BaNiZn (P63/mmc)

The starting structure is a calculated one from the Alexandria database (agm003273913).

How was it computed?
r2SCAN: meta-GGA DFT, gave the structure
PBEsol: plane-wave DFT, relaxed for itself

Computing times, on virtual CPUs of a shared AMD EPYC server
Method | k-points | One run
r2SCAN | 11×11×4 | 54 s on 1 CPU
PBEsol | 11×11×4 | 32 s on 1 CPU
r2SCAN+rVV10 | 11×11×4 | 37 s on 1 CPU
HSE06 | 9×9×3 | 47 s on 4 CPUs
HSE03 | 9×9×3 | 47 s on 4 CPUs
PBEsol+DMFT (w2dynamics) | 10×10×4 | not given
One run is the wall time to compute the 6-atom cell from scratch, at fixed geometry with those k-points, plus any analysis of its bands, orbitals and charges, which differs between methods. DMFT's k-points and times are for primitive cells, which can have fewer atoms, and one run covers its bands and all the iterations of its loop.

The properties listed below are for a state with no moment on Ni. The plasma energy is the unscreened one, from the bands' slopes on the Fermi surface, which was sampled on a fine grid of its own, and not on the k-mesh. It is not the plasmon's energy, which is shifted by transitions between bands. Among metals that have been measured, Drude fits to optical data mostly come within 10% of such values for simple and noble metals. They are up to about 40% lower for transition metals and their compounds, and lower still for strongly correlated ones. The mean over directions is a root mean square. The product ρλ of resistivity and mean free path follows from the Fermi surface alone, which was sampled on a fine grid of its own, and not on the k-mesh. It assumes one mean free path λ for all electrons, and gives neither ρ nor λ by itself. The smaller it is, the less resistivity a thin film's or wire's surfaces add. As a guide to real films it is rough: among metals that have been measured, fits to resistivity against thickness match it for some, and are larger for most, at times tenfold. The mean over directions is a harmonic one.

Where are the atoms?
The crystal is hexagonal (P63/mmc). Its primitive cell in POSCAR format:
BaNiZn
1.0
4.2721 0 0
-2.1361 3.6998 0
0 0 9.3508
Ni Zn Ba
2 2 2
Direct
0.3333 0.6667 0.25
0.6667 0.3333 0.75
0.3333 0.6667 0.75
0.6667 0.3333 0.25
0 0 0
0 0 0.5

What does the calculation predict?
Formation energy (eV/atom): r2SCAN gives −0.068, PBEsol gives −0.068
Volume per atom (Å³): r2SCAN gives 24.63, PBEsol gives 23.54
Drude plasma energy (mean over directions), in eV: r2SCAN gives 3.80, PBEsol gives 3.83
Resistivity times mean free path, ρλ (mean over directions), in 10⁻¹⁶ Ω m²: r2SCAN gives 19.0, PBEsol gives 18.0

It has no band gap in r2SCAN. It has none in HSE06 or HSE03 either. Dynamical mean-field theory (PBEsol+DMFT in w2dynamics; U = 8.5 eV and J = 0.93 eV on Ni d) describes the paramagnet at 600 K. Such results depend on U and J. The paramagnet is a Fermi liquid. It has a mass enhancement of 1.1 and no large unscreened d moment.

What is known of its stability?
At 0 K, PBEsol finds no imaginary vibration in a supercell of 192 atoms.